Relaxed structures: CoPt

The amount of Ni in CoPt was varied, by putting it in place of one Co atom (site 3 of 4) in cells of 32 and 8 atoms. In each cell the atoms and the lattice relaxed.

CoPt (R3m), spin-polarized, relaxed in PBEsol:
{"group": "R3m", "cell": {"a": 2.663, "c": 51.145}, "sites": [["Co", "3a", 0, 0, 0.2464], ["Co", "3a", 0, 0, 0.5059], ["Co", "3a", 0, 0, 0.8763], ["Co", "3a", 0, 0, 0.9967], ["Pt", "3a", 0, 0, 0.1315], ["Pt", "3a", 0, 0, 0.3705], ["Pt", "3a", 0, 0, 0.6217], ["Pt", "3a", 0, 0, 0.751]]}

Ni substituting for Co (site 3 of 4) in CoPt (R3m), 6.25% Ni, spin-polarized, relaxed in PBEsol:
{"group": "R3m", "cell": {"a": 5.321, "c": 51.239}, "sites": [["Co", "3a", 0, 0, 0.2463], ["Co", "3a", 0, 0, 0.5061], ["Co", "3a", 0, 0, 0.9967], ["Co", "9b", 0.0008, 0.5004, 0.9967], ["Co", "9b", 0.0015, 0.5008, 0.2465], ["Co", "9b", 0.1671, 0.3341, 0.2097], ["Co", "9b", 0.1712, 0.3424, 0.8392], ["Ni", "3a", 0, 0, 0.876], ["Pt", "3a", 0, 0, 0.1312], ["Pt", "3a", 0, 0, 0.3705], ["Pt", "3a", 0, 0, 0.6217], ["Pt", "3a", 0, 0, 0.7511], ["Pt", "9b", 0, 0.5, 0.3705], ["Pt", "9b", 0.0001, 0.5, 0.6217], ["Pt", "9b", 0.1667, 0.3335, 0.465], ["Pt", "9b", 0.1668, 0.3335, 0.0843]]}

Ni substituting for Co (site 3 of 4) in CoPt (R3m), 25% Ni, spin-polarized, relaxed in PBEsol:
8
Lattice="-1.3304 2.3044 0 1.3304 2.3044 0 -1.3304 -0.7681 -17.0898" pbc="T T T"
Co 0 1.536 -16.921
Pt -1.33 0.768 -14.789
Co -1.33 2.304 -12.653
Ni 0 1.536 -10.746
Co -1.33 0.768 -8.826
Pt -1.33 2.304 -6.74
Pt 0 1.536 -4.323
Pt 0 3.072 -1.906
